Computed properties of SrSiS3 (R3m)

This crystal was built from SrGeS3 (R3m; itself made from Bi2Se3 by substitution) by replacing Ge by Si.

We optimised the atoms and lattice with plane-wave rev-vdW-DF2 in VASP, keeping the symmetry.

Computing times, on virtual CPUs of a shared server
Method | k-points | One run
rev-vdW-DF2 (VASP) | 11×11×11 | 3.1 min on 2 CPUs
One run is the wall time to compute the 5-atom cell from scratch, at fixed geometry with those k-points, plus any analysis of its bands, orbitals and charges, which differs between methods.

A machine-learned potential finds that this structure, once disturbed, distorts and gains at least 259 meV per atom. The formation energy's elemental references include the S8 molecule.

Trigonal, R3m (No. 160, hexagonal axes), with a = 3.723 Å, c = 26.014 Å
S 3a (0, 0, 0.9832), 3a (0, 0, 0.8020), 3a (0, 0, 0.2173)
Si 3a (0, 0, 0.5944)
Sr 3a (0, 0, 0.4031)

Method | Band gap (eV) | Formation energy (eV/atom) | Volume per atom (Å³)
rev-vdW-DF2 | 0.05 | −0.749 | 20.81